Relaxed structures: Sn3SiGe4

In Sn3SiGe4, one Sn atom in 12 was replaced by B, Al or Sb. All runs used one cell of 32 atoms, in which the atoms and the lattice relaxed.

Sn3SiGe4 (P-43m), relaxed in r2SCAN:
{"group": "P-43m", "cell": {"a": 5.978}, "sites": [["Ge", "4e", 0.2628, 0.2628, 0.2628], ["Si", "1b", 0.5, 0.5, 0.5], ["Sn", "3d", 0, 0, 0.5]]}

B substituting for Sn in Sn3SiGe4 (P-43m), 1 in 12, relaxed in r2SCAN:
{"group": "I-42m", "cell": {"a": 11.752, "c": 11.829}, "sites": [["B", "2a", 0, 0, 0], ["Ge", "8i", 0.1087, 0.1087, 0.9005], ["Ge", "8i", 0.1362, 0.1362, 0.383], ["Ge", "16j", 0.132, 0.3666, 0.6219], ["Si", "8i", 0.2416, 0.2416, 0.0004], ["Sn", "2b", 0, 0, 0.5], ["Sn", "4c", 0, 0.5, 0], ["Sn", "16j", 0.0016, 0.2429, 0.7546]]}

B substituting for Sn in Sn3SiGe4 (P-43m), 1 in 12, relaxed in PBE:
{"group": "I-42m", "cell": {"a": 11.893, "c": 11.973}, "sites": [["B", "2a", 0, 0, 0], ["Ge", "8i", 0.108, 0.108, 0.9012], ["Ge", "8i", 0.1367, 0.1367, 0.3834], ["Ge", "16j", 0.1323, 0.3665, 0.6219], ["Si", "8i", 0.2411, 0.2411, 0.0006], ["Sn", "2b", 0, 0, 0.5], ["Sn", "4c", 0, 0.5, 0], ["Sn", "16j", 0.0016, 0.2425, 0.7546]]}

Al substituting for Sn in Sn3SiGe4 (P-43m), 1 in 12, relaxed in r2SCAN:
{"group": "I-42m", "cell": {"a": 11.908, "c": 11.901}, "sites": [["Al", "2a", 0, 0, 0], ["Ge", "8i", 0.1254, 0.1254, 0.8891], ["Ge", "8i", 0.1319, 0.1319, 0.3807], ["Ge", "16j", 0.1319, 0.3681, 0.6192], ["Si", "8i", 0.2486, 0.2486, 0.9985], ["Sn", "2b", 0, 0, 0.5], ["Sn", "4c", 0, 0.5, 0], ["Sn", "16j", 0.002, 0.2479, 0.752]]}

Sb substituting for Sn in Sn3SiGe4 (P-43m), 1 in 12, relaxed in r2SCAN:
{"group": "I-42m", "cell": {"a": 12.007, "c": 11.965}, "sites": [["Ge", "8i", 0.1317, 0.1317, 0.3824], ["Ge", "8i", 0.1332, 0.1332, 0.8797], ["Ge", "16j", 0.1309, 0.3682, 0.6189], ["Sb", "2a", 0, 0, 0], ["Si", "8i", 0.2495, 0.2495, 0.5019], ["Sn", "2b", 0, 0, 0.5], ["Sn", "4c", 0, 0.5, 0], ["Sn", "16j", 0.0018, 0.2502, 0.2504]]}
